Relaxed structures: Zr3Ge3N8

Biaxial strain was applied to Zr3Ge3N8 in the (100) plane. Positive strain is tensile. Indices refer to the conventional cell of the ordered crystal (C2). The atoms and the rest of the lattice relaxed, so that the only stress is the imposed one.

Zr3Ge3N8 (C2), -1% biaxial strain in the (100) plane, relaxed in r2SCAN (VASP):
{"group": "C2", "cell": {"a": 9.672, "b": 7.481, "c": 6.724, "beta": 133.03}, "sites": [["Ge", "2b", 0, 0.8378, 0.5], ["Ge", "4c", 0.236, 0.5038, 0.5988], ["N", "4c", 0.0239, 0.97, 0.2841], ["N", "4c", 0.0248, 0.5106, 0.2397], ["N", "4c", 0.21, 0.2838, 0.699], ["N", "4c", 0.2414, 0.7155, 0.7492], ["Zr", "2a", 0, 0.6972, 0], ["Zr", "4c", 0.0677, 0.2489, 0.8164]]}

Zr3Ge3N8 (C2), -1% biaxial strain in the (100) plane, relaxed in PBEsol (VASP):
{"group": "C2", "cell": {"a": 9.598, "b": 7.473, "c": 6.682, "beta": 132.97}, "sites": [["Ge", "2b", 0, 0.8367, 0.5], ["Ge", "4c", 0.2362, 0.5038, 0.5988], ["N", "4c", 0.0211, 0.5127, 0.2382], ["N", "4c", 0.0214, 0.9689, 0.2802], ["N", "4c", 0.208, 0.2812, 0.6939], ["N", "4c", 0.2451, 0.717, 0.7504], ["Zr", "2a", 0, 0.6983, 0], ["Zr", "4c", 0.0656, 0.2489, 0.814]]}

Zr3Ge3N8 (C2), -0.5% biaxial strain in the (100) plane, relaxed in r2SCAN (VASP):
{"group": "C2", "cell": {"a": 9.658, "b": 7.519, "c": 6.758, "beta": 133.37}, "sites": [["Ge", "2b", 0, 0.8384, 0.5], ["Ge", "4c", 0.2361, 0.5037, 0.5992], ["N", "4c", 0.0231, 0.9706, 0.2849], ["N", "4c", 0.0237, 0.5102, 0.2384], ["N", "4c", 0.2098, 0.2848, 0.6987], ["N", "4c", 0.2426, 0.7151, 0.7489], ["Zr", "2a", 0, 0.6952, 0], ["Zr", "4c", 0.0675, 0.2488, 0.816]]}

Zr3Ge3N8 (C2), -0.5% biaxial strain in the (100) plane, relaxed in PBEsol (VASP):
{"group": "C2", "cell": {"a": 9.583, "b": 7.51, "c": 6.716, "beta": 133.32}, "sites": [["Ge", "2b", 0, 0.8375, 0.5], ["Ge", "4c", 0.2362, 0.5037, 0.599], ["N", "4c", 0.02, 0.5122, 0.2367], ["N", "4c", 0.0205, 0.9695, 0.2808], ["N", "4c", 0.2078, 0.2822, 0.6936], ["N", "4c", 0.2462, 0.7166, 0.7499], ["Zr", "2a", 0, 0.6963, 0], ["Zr", "4c", 0.0656, 0.2488, 0.8138]]}

Zr3Ge3N8 (C2), +0.5% biaxial strain in the (100) plane, relaxed in r2SCAN (VASP):
{"group": "C2", "cell": {"a": 9.631, "b": 7.595, "c": 6.826, "beta": 134.05}, "sites": [["Ge", "2b", 0, 0.8398, 0.5], ["Ge", "4c", 0.2365, 0.5034, 0.6], ["N", "4c", 0.0215, 0.5094, 0.2363], ["N", "4c", 0.0215, 0.9723, 0.2867], ["N", "4c", 0.2101, 0.2866, 0.6988], ["N", "4c", 0.245, 0.7144, 0.7481], ["Zr", "2a", 0, 0.6907, 0], ["Zr", "4c", 0.0673, 0.2487, 0.8157]]}

Zr3Ge3N8 (C2), +0.5% biaxial strain in the (100) plane, relaxed in PBEsol (VASP):
{"group": "C2", "cell": {"a": 9.556, "b": 7.586, "c": 6.784, "beta": 134.01}, "sites": [["Ge", "2b", 0, 0.8391, 0.5], ["Ge", "4c", 0.2363, 0.5034, 0.5997], ["N", "4c", 0.0178, 0.511, 0.234], ["N", "4c", 0.019, 0.9714, 0.2827], ["N", "4c", 0.2081, 0.2843, 0.6938], ["N", "4c", 0.2484, 0.7158, 0.7488], ["Zr", "2a", 0, 0.6918, 0], ["Zr", "4c", 0.0658, 0.2486, 0.8141]]}

Zr3Ge3N8 (C2), +1% biaxial strain in the (100) plane, relaxed in r2SCAN (VASP):
{"group": "C2", "cell": {"a": 9.618, "b": 7.632, "c": 6.86, "beta": 134.39}, "sites": [["Ge", "2b", 0, 0.8405, 0.5], ["Ge", "4c", 0.2367, 0.5032, 0.6005], ["N", "4c", 0.0203, 0.5089, 0.2353], ["N", "4c", 0.0208, 0.9734, 0.2879], ["N", "4c", 0.2104, 0.2875, 0.6991], ["N", "4c", 0.2462, 0.7141, 0.7477], ["Zr", "2a", 0, 0.6882, 0], ["Zr", "4c", 0.0674, 0.2486, 0.8158]]}

Zr3Ge3N8 (C2), +1% biaxial strain in the (100) plane, relaxed in PBEsol (VASP):
{"group": "C2", "cell": {"a": 9.543, "b": 7.623, "c": 6.817, "beta": 134.36}, "sites": [["Ge", "2b", 0, 0.8397, 0.5], ["Ge", "4c", 0.2365, 0.5032, 0.5999], ["N", "4c", 0.0164, 0.5106, 0.2327], ["N", "4c", 0.0181, 0.9724, 0.2838], ["N", "4c", 0.2083, 0.2853, 0.6938], ["N", "4c", 0.2496, 0.7155, 0.7483], ["Zr", "2a", 0, 0.6895, 0], ["Zr", "4c", 0.066, 0.2485, 0.8143]]}

Zr3Ge3N8 (C2), +1% biaxial strain in the (100) plane, other dimensions held, relaxed in r2SCAN (VASP):
{"group": "C2", "cell": {"a": 9.681, "b": 7.632, "c": 6.86, "beta": 133.99}, "sites": [["Ge", "2b", 0, 0.8407, 0.5], ["Ge", "4c", 0.2367, 0.5033, 0.6009], ["N", "4c", 0.0232, 0.9746, 0.2901], ["N", "4c", 0.0241, 0.5074, 0.2378], ["N", "4c", 0.2123, 0.288, 0.7035], ["N", "4c", 0.243, 0.7135, 0.7482], ["Zr", "2a", 0, 0.6883, 0], ["Zr", "4c", 0.0684, 0.2486, 0.8169]]}

Zr3Ge3N8 (C2), +1% biaxial strain in the (100) plane, other dimensions held, relaxed in PBEsol (VASP):
{"group": "C2", "cell": {"a": 9.614, "b": 7.623, "c": 6.817, "beta": 133.95}, "sites": [["Ge", "2b", 0, 0.84, 0.5], ["Ge", "4c", 0.2365, 0.5034, 0.6006], ["N", "4c", 0.0209, 0.5089, 0.2356], ["N", "4c", 0.021, 0.9737, 0.2864], ["N", "4c", 0.2102, 0.2858, 0.6985], ["N", "4c", 0.246, 0.7148, 0.7492], ["Zr", "2a", 0, 0.6897, 0], ["Zr", "4c", 0.0666, 0.2485, 0.8149]]}
